Relaxed structures: CsSbO2

In CsSbO2, every Cs atom was replaced by Li, K or Rb. Each began in the structure of CsSbO2, and the atoms and the lattice relaxed within its symmetry.

LiSbO2 (C2/c), relaxed in PBEsol (VASP):
{"group": "C2/c", "cell": {"a": 6.996, "b": 8.611, "c": 5.279, "beta": 130.51}, "sites": [["Li", "4e", 0, 0.4524, 0.75], ["O", "8f", 0.2316, 0.0354, 0.7615], ["Sb", "4e", 0, 0.1082, 0.25]]}

KSbO2 (C2/c), relaxed in PBEsol (VASP):
{"group": "C2/c", "cell": {"a": 7.834, "b": 8.245, "c": 5.608, "beta": 124.92}, "sites": [["K", "4e", 0, 0.3652, 0.75], ["O", "8f", 0.1838, 0.0527, 0.7189], ["Sb", "4e", 0, 0.0992, 0.25]]}

RbSbO2 (C2/c), relaxed in PBEsol (VASP):
{"group": "C2/c", "cell": {"a": 7.971, "b": 8.911, "c": 5.603, "beta": 123.61}, "sites": [["O", "8f", 0.1785, 0.0483, 0.7108], ["Rb", "4e", 0, 0.3579, 0.75], ["Sb", "4e", 0, 0.0907, 0.25]]}

RbSbO2 (C2/c), held on the lattice of CsSbO2, relaxed in PBEsol (VASP):
{"group": "C2/c", "cell": {"a": 8.084, "b": 9.812, "c": 5.586, "beta": 122.25}, "sites": [["O", "8f", 0.1758, 0.0435, 0.7061], ["Rb", "4e", 0, 0.3622, 0.75], ["Sb", "4e", 0, 0.0815, 0.25]]}
